Relaxed structures: Na3NpO4

In Na3NpO4, one O atom in 16 (site 2 of 3) was replaced by N or F. All runs used one cell of 32 atoms, in which the atoms and the lattice relaxed.

Na3NpO4 (Fmmm), spin-polarized, relaxed in PBEsol:
{"group": "Fmmm", "cell": {"a": 6.607, "b": 9.626, "c": 13.201}, "sites": [["Na", "8e", 0.25, 0.25, 0], ["Na", "8f", 0.25, 0.25, 0.25], ["Na", "8i", 0, 0, 0.1176], ["Np", "8i", 0, 0, 0.3691], ["O", "8d", 0.25, 0, 0.25], ["O", "8g", 0.22, 0, 0.5], ["O", "16m", 0, 0.2047, 0.3728]]}

Na3NpO4 (Fmmm), spin-polarized, relaxed in PBEsol+U+D4:
{"group": "Fmmm", "cell": {"a": 6.62, "b": 9.527, "c": 13.186}, "sites": [["Na", "8e", 0.25, 0.25, 0], ["Na", "8f", 0.25, 0.25, 0.25], ["Na", "8i", 0, 0, 0.1171], ["Np", "8i", 0, 0, 0.369], ["O", "8d", 0.25, 0, 0.25], ["O", "8g", 0.2211, 0, 0.5], ["O", "16m", 0, 0.2082, 0.3728]]}

N substituting for O (site 2 of 3) in Na3NpO4 (Fmmm), 1 in 16, spin-polarized, relaxed in PBEsol:
{"group": "Cmm2", "cell": {"a": 9.673, "b": 13.189, "c": 6.587}, "sites": [["N", "2a", 0, 0, 0.6982], ["Na", "4c", 0.25, 0.25, 0.2518], ["Na", "4c", 0.25, 0.25, 0.7493], ["Na", "4d", 0.249, 0.5, 0.7471], ["Na", "4d", 0.2498, 0, 0.2516], ["Na", "4e", 0, 0.1172, 0.9994], ["Na", "4e", 0, 0.3822, 0.5012], ["Np", "4e", 0, 0.1302, 0.5015], ["Np", "4e", 0, 0.3688, 0.0011], ["O", "2a", 0, 0, 0.2827], ["O", "2b", 0, 0.5, 0.2207], ["O", "2b", 0, 0.5, 0.7816], ["O", "4e", 0, 0.2486, 0.2539], ["O", "4e", 0, 0.2503, 0.7521], ["O", "8f", 0.2027, 0.3723, 0.0011], ["O", "8f", 0.2045, 0.128, 0.4986]]}

N substituting for O (site 2 of 3) in Na3NpO4 (Fmmm), 1 in 16, spin-polarized, relaxed in PBEsol+U+D4:
{"group": "Cmm2", "cell": {"a": 9.541, "b": 13.218, "c": 6.61}, "sites": [["N", "2a", 0, 0, 0.7041], ["Na", "4c", 0.25, 0.25, 0.2523], ["Na", "4c", 0.25, 0.25, 0.7489], ["Na", "4d", 0.2475, 0.5, 0.7483], ["Na", "4d", 0.2494, 0.5, 0.2498], ["Na", "4e", 0, 0.1158, 0.0004], ["Na", "4e", 0, 0.3825, 0.5013], ["Np", "4e", 0, 0.1293, 0.5017], ["Np", "4e", 0, 0.3675, 0.0011], ["O", "2a", 0, 0, 0.2767], ["O", "2b", 0, 0.5, 0.2218], ["O", "2b", 0, 0.5, 0.7808], ["O", "4e", 0, 0.2472, 0.2551], ["O", "4e", 0, 0.2491, 0.7503], ["O", "8f", 0.2051, 0.3712, 0.0011], ["O", "8f", 0.2079, 0.1273, 0.4985]]}

F substituting for O (site 2 of 3) in Na3NpO4 (Fmmm), 1 in 16, spin-polarized, relaxed in PBEsol:
{"group": "Cmm2", "cell": {"a": 9.596, "b": 13.272, "c": 6.646}, "sites": [["F", "2a", 0, 0, 0.7573], ["Na", "4c", 0.25, 0.25, 0.2469], ["Na", "4c", 0.25, 0.25, 0.7497], ["Na", "4d", 0.2448, 0.5, 0.7489], ["Na", "4d", 0.2497, 0, 0.2482], ["Na", "4e", 0, 0.1219, 0.0062], ["Na", "4e", 0, 0.3831, 0.4976], ["Np", "4e", 0, 0.1343, 0.4941], ["Np", "4e", 0, 0.3698, 0.9978], ["O", "2a", 0, 0, 0.2803], ["O", "2b", 0, 0.5, 0.2172], ["O", "2b", 0, 0.5, 0.7772], ["O", "4e", 0, 0.2489, 0.7497], ["O", "4e", 0, 0.2514, 0.249], ["O", "8f", 0.2054, 0.1269, 0.5002], ["O", "8f", 0.2067, 0.3734, 0.9977]]}

F substituting for O (site 2 of 3) in Na3NpO4 (Fmmm), 1 in 16, spin-polarized, relaxed in PBEsol+U+D4:
{"group": "Cmm2", "cell": {"a": 9.467, "b": 13.32, "c": 6.66}, "sites": [["F", "2a", 0, 0, 0.7582], ["Na", "4c", 0.25, 0.25, 0.2496], ["Na", "4c", 0.25, 0.25, 0.7471], ["Na", "4d", 0.2442, 0.5, 0.7466], ["Na", "4d", 0.249, 0.5, 0.2505], ["Na", "4e", 0, 0.1209, 0.0063], ["Na", "4e", 0, 0.3833, 0.4977], ["Np", "4e", 0, 0.1339, 0.4936], ["Np", "4e", 0, 0.3685, 0.9977], ["O", "2a", 0, 0, 0.2778], ["O", "2b", 0, 0.5, 0.2154], ["O", "2b", 0, 0.5, 0.7785], ["O", "4e", 0, 0.2484, 0.7524], ["O", "4e", 0, 0.2511, 0.2479], ["O", "8f", 0.208, 0.3725, 0.9977], ["O", "8f", 0.2111, 0.1263, 0.5002]]}
